Relaxed structures: YZrAs

In YZrAs, one As atom in 8 was replaced by P or Bi. All runs used one cell of 24 atoms, in which the atoms and the lattice relaxed.

YZrAs (P4/nmm), relaxed in PBEsol (our DFT code):
{"group": "P4/nmm", "origin": 2, "cell": {"a": 4.074, "c": 7.821}, "sites": [["As", "2c", 0.25, 0.25, 0.7405], ["Y", "2c", 0.25, 0.25, 0.3572], ["Zr", "2a", 0.25, 0.75, 0]]}

YZrAs (P4/nmm), relaxed in SG4 (VASP):
{"group": "P4/nmm", "origin": 2, "cell": {"a": 4.077, "c": 7.821}, "sites": [["As", "2c", 0.25, 0.25, 0.7412], ["Y", "2c", 0.25, 0.25, 0.3573], ["Zr", "2a", 0.25, 0.75, 0]]}

YZrAs (P4/nmm), relaxed in r2SCAN+rVV10 (our DFT code):
{"group": "P4/nmm", "origin": 2, "cell": {"a": 4.108, "c": 7.882}, "sites": [["As", "2c", 0.25, 0.25, 0.7392], ["Y", "2c", 0.25, 0.25, 0.3568], ["Zr", "2a", 0.25, 0.75, 0]]}

YZrAs (P4/nmm), relaxed in HSE06 (our DFT code):
{"group": "P4/nmm", "origin": 2, "cell": {"a": 4.117, "c": 7.865}, "sites": [["As", "2c", 0.25, 0.25, 0.741], ["Y", "2c", 0.25, 0.25, 0.3561], ["Zr", "2a", 0.25, 0.75, 0]]}

YZrAs (P4/nmm), relaxed in HISS (our DFT code):
{"group": "P4/nmm", "origin": 2, "cell": {"a": 4.118, "c": 7.85}, "sites": [["As", "2c", 0.25, 0.25, 0.741], ["Y", "2c", 0.25, 0.25, 0.3557], ["Zr", "2a", 0.25, 0.75, 0]]}

P substituting for As in YZrAs (P4/nmm), 1 in 8, relaxed in r2SCAN (our DFT code):
{"group": "I4mm", "cell": {"a": 8.228, "c": 15.769}, "sites": [["As", "2a", 0, 0, 0.8691], ["As", "4b", 0, 0.5, 0.3693], ["As", "8c", 0.2499, 0.2499, 0.6302], ["P", "2a", 0, 0, 0.3732], ["Y", "2a", 0, 0, 0.1806], ["Y", "2a", 0, 0, 0.6785], ["Y", "4b", 0, 0.5, 0.1782], ["Y", "8c", 0.2468, 0.2468, 0.3221], ["Zr", "8d", 0, 0.2486, 0.499], ["Zr", "8d", 0, 0.2501, 0.9997]]}

P substituting for As in YZrAs (P4/nmm), 1 in 8, relaxed in PBEsol (our DFT code):
{"group": "I4mm", "cell": {"a": 8.132, "c": 15.597}, "sites": [["As", "2a", 0, 0, 0.8697], ["As", "4b", 0, 0.5, 0.3698], ["As", "8c", 0.2499, 0.2499, 0.6296], ["P", "2a", 0, 0, 0.3738], ["Y", "2a", 0, 0, 0.1809], ["Y", "2a", 0, 0, 0.6788], ["Y", "4b", 0, 0.5, 0.1784], ["Y", "8c", 0.2468, 0.2468, 0.3219], ["Zr", "8d", 0, 0.2485, 0.4988], ["Zr", "8d", 0, 0.2502, 0.9997]]}

P substituting for As in YZrAs (P4/nmm), 1 in 8, relaxed in SG4 (VASP):
{"group": "I4mm", "cell": {"a": 8.139, "c": 15.59}, "sites": [["As", "2a", 0, 0, 0.8701], ["As", "4b", 0, 0.5, 0.3702], ["As", "8c", 0.2499, 0.2499, 0.6293], ["P", "2a", 0, 0, 0.3742], ["Y", "2a", 0, 0, 0.1809], ["Y", "2a", 0, 0, 0.6789], ["Y", "4b", 0, 0.5, 0.1785], ["Y", "8c", 0.2468, 0.2468, 0.3218], ["Zr", "8d", 0, 0.2485, 0.4988], ["Zr", "8d", 0, 0.2502, 0.9997]]}

P substituting for As in YZrAs (P4/nmm), 1 in 8, relaxed in r2SCAN+rVV10 (our DFT code):
{"group": "I4mm", "cell": {"a": 8.202, "c": 15.717}, "sites": [["As", "2a", 0, 0, 0.869], ["As", "4b", 0, 0.5, 0.3692], ["As", "8c", 0.2499, 0.2499, 0.6303], ["P", "2a", 0, 0, 0.373], ["Y", "2a", 0, 0, 0.1806], ["Y", "2a", 0, 0, 0.6785], ["Y", "4b", 0, 0.5, 0.1783], ["Y", "8c", 0.2469, 0.2469, 0.322], ["Zr", "8d", 0, 0.2486, 0.499], ["Zr", "8d", 0, 0.2501, 0.9997]]}

P substituting for As in YZrAs (P4/nmm), 1 in 8, relaxed in HSE06 (our DFT code):
{"group": "I4mm", "cell": {"a": 8.218, "c": 15.683}, "sites": [["As", "2a", 0, 0, 0.8698], ["As", "4b", 0, 0.5, 0.37], ["As", "8c", 0.2499, 0.2499, 0.6294], ["P", "2a", 0, 0, 0.3743], ["Y", "2a", 0, 0, 0.1803], ["Y", "2a", 0, 0, 0.6781], ["Y", "4b", 0, 0.5, 0.1779], ["Y", "8c", 0.2466, 0.2466, 0.3224], ["Zr", "8d", 0, 0.2486, 0.4989], ["Zr", "8d", 0, 0.2502, 0.9996]]}

P substituting for As in YZrAs (P4/nmm), 1 in 8, relaxed in HISS (our DFT code):
{"group": "I4mm", "cell": {"a": 8.221, "c": 15.654}, "sites": [["As", "2a", 0, 0, 0.8698], ["As", "4b", 0, 0.5, 0.37], ["As", "8c", 0.2498, 0.2498, 0.6295], ["P", "2a", 0, 0, 0.3743], ["Y", "2a", 0, 0, 0.1801], ["Y", "2a", 0, 0, 0.6779], ["Y", "4b", 0, 0.5, 0.1778], ["Y", "8c", 0.2465, 0.2465, 0.3226], ["Zr", "8d", 0, 0.2486, 0.4989], ["Zr", "8d", 0, 0.2501, 0.9996]]}

Bi substituting for As in YZrAs (P4/nmm), 1 in 8, relaxed in r2SCAN (our DFT code):
{"group": "I4mm", "cell": {"a": 8.304, "c": 15.956}, "sites": [["As", "2a", 0, 0, 0.8721], ["As", "4b", 0, 0.5, 0.3712], ["As", "8c", 0.2498, 0.2498, 0.1302], ["Bi", "2a", 0, 0, 0.3634], ["Y", "2a", 0, 0, 0.1708], ["Y", "2a", 0, 0, 0.6779], ["Y", "4b", 0, 0.5, 0.1784], ["Y", "8c", 0.2406, 0.2406, 0.8205], ["Zr", "8d", 0, 0.2497, 0.0007], ["Zr", "8d", 0, 0.2534, 0.5027]]}

Bi substituting for As in YZrAs (P4/nmm), 1 in 8, relaxed in PBEsol (our DFT code):
{"group": "I4mm", "cell": {"a": 8.208, "c": 15.782}, "sites": [["As", "2a", 0, 0, 0.8723], ["As", "4b", 0, 0.5, 0.3717], ["As", "8c", 0.2498, 0.2498, 0.1297], ["Bi", "2a", 0, 0, 0.364], ["Y", "2a", 0, 0, 0.1712], ["Y", "2a", 0, 0, 0.6777], ["Y", "4b", 0, 0.5, 0.1787], ["Y", "8c", 0.2409, 0.2409, 0.8202], ["Zr", "8d", 0, 0.2497, 0.0006], ["Zr", "8d", 0, 0.2538, 0.503]]}

Bi substituting for As in YZrAs (P4/nmm), 1 in 8, relaxed in SG4 (VASP):
{"group": "I4mm", "cell": {"a": 8.215, "c": 15.778}, "sites": [["As", "2a", 0, 0, 0.8725], ["As", "4b", 0, 0.5, 0.372], ["As", "8c", 0.2498, 0.2498, 0.1294], ["Bi", "2a", 0, 0, 0.3643], ["Y", "2a", 0, 0, 0.1713], ["Y", "2a", 0, 0, 0.6778], ["Y", "4b", 0, 0.5, 0.1788], ["Y", "8c", 0.241, 0.241, 0.8202], ["Zr", "8d", 0, 0.2496, 0.0005], ["Zr", "8d", 0, 0.2538, 0.503]]}

Bi substituting for As in YZrAs (P4/nmm), 1 in 8, relaxed in r2SCAN+rVV10 (our DFT code):
{"group": "I4mm", "cell": {"a": 8.277, "c": 15.903}, "sites": [["As", "2a", 0, 0, 0.8719], ["As", "4b", 0, 0.5, 0.371], ["As", "8c", 0.2498, 0.2498, 0.1303], ["Bi", "2a", 0, 0, 0.3634], ["Y", "2a", 0, 0, 0.171], ["Y", "2a", 0, 0, 0.678], ["Y", "4b", 0, 0.5, 0.1786], ["Y", "8c", 0.2408, 0.2408, 0.8204], ["Zr", "8d", 0, 0.2497, 0.0007], ["Zr", "8d", 0, 0.2534, 0.5027]]}

Bi substituting for As in YZrAs (P4/nmm), 1 in 8, relaxed in HSE06 (our DFT code):
{"group": "I4mm", "cell": {"a": 8.295, "c": 15.872}, "sites": [["As", "2a", 0, 0, 0.8729], ["As", "4b", 0, 0.5, 0.372], ["As", "8c", 0.2498, 0.2498, 0.1294], ["Bi", "2a", 0, 0, 0.3637], ["Y", "2a", 0, 0, 0.1705], ["Y", "2a", 0, 0, 0.6777], ["Y", "4b", 0, 0.5, 0.1781], ["Y", "8c", 0.2404, 0.2404, 0.8208], ["Zr", "8d", 0, 0.2497, 0.0008], ["Zr", "8d", 0, 0.2533, 0.5027]]}

Bi substituting for As in YZrAs (P4/nmm), 1 in 8, relaxed in HISS (our DFT code):
{"group": "I4mm", "cell": {"a": 8.296, "c": 15.847}, "sites": [["As", "2a", 0, 0, 0.8731], ["As", "4b", 0, 0.5, 0.372], ["As", "8c", 0.2496, 0.2496, 0.1294], ["Bi", "2a", 0, 0, 0.3635], ["Y", "2a", 0, 0, 0.1703], ["Y", "2a", 0, 0, 0.6776], ["Y", "4b", 0, 0.5, 0.178], ["Y", "8c", 0.2402, 0.2402, 0.8211], ["Zr", "8d", 0, 0.2498, 0.0008], ["Zr", "8d", 0, 0.2531, 0.5026]]}
